Crystal record: Zn5CdS2Se4 (P1)

Zn5CdS2Se4 was modelled from Cd3SSe2 (Cc) by replacing 83.3% of the Cd by Hg in an ordered pattern, then replacing Hg by Zn.

How was it computed?
VASP relaxed the cell in r2SCAN, with PBE PAW potentials (S, Zn, Se, Cd), a 450 eV cutoff, Gaussian smearing of 0.02 eV. That geometry also served for the hybrid HSE06 (VASP). A copy was also relaxed with PBEsol (VASP).

Computing times, on virtual CPUs of a shared Intel Xeon server
Method | k-points | One run
r2SCAN (VASP) | 4×4×4 | not given
r2SCAN (GPAW) | 4×4×4 | 19 min on 8 CPUs
PBEsol (VASP) | 4×4×4 | not given
MGGAC (VASP) | 4×4×4 | not given
mBJ (VASP) | 4×4×4 | not given
revM11 (VASP) | 2×2×2 | not given
HSE06 (VASP) | 2×2×2 | not given
One run is the wall time to compute the 12-atom cell from scratch, at fixed geometry with those k-points, plus any analysis of its bands, orbitals and charges, which differs between methods.

The formation energy's elemental references include the S8 molecule.

Where are the atoms?
The crystal is triclinic (P1). Its primitive cell in extended XYZ format, in Å:
12
Lattice="3.463 -5.9968 -0.0085 3.4492 5.9889 0.0047 -2.302 0.0099 6.5376" pbc="T T T"
S 5.807 -0.986 0.717
S 4.567 1.102 4.184
Se 2.322 0.989 0.882
Se 1.293 -1.008 4.176
Se 1.117 2.895 4.174
Se 2.33 -3.007 0.879
Zn 3.456 -5.022 -0.007
Zn 2.292 -3.064 3.338
Zn 3.445 3.036 0.078
Zn 3.549 -1.002 0.08
Zn 2.396 0.995 3.344
Cd 2.289 5.06 3.263

What does the calculation predict?
Method | Band gap (eV) | Formation energy (eV/atom) | Volume per atom (Å³) | Harmonic-mean electron mass (m_e)
r2SCAN | 1.88 | −0.860 | 22.56 | 0.139
HSE06 | 2.48 | n/a | n/a | n/a
PBEsol | 1.27 | −0.682 | 22.19 | 0.106

In r2SCAN the gap is direct; the valence edge is mainly Se p and S p; the conduction edge is mainly Zn s and Se s. revM11 typically makes a semiconductor's gap 4.3 eV too wide. The hybrid revM11 in the program VASP disagrees on the band gap, giving 7.08 eV.

What is known of its stability?
At 0 K, the machine-learned potential PET-MAD-S 1.6 finds no imaginary vibration at the zone centre.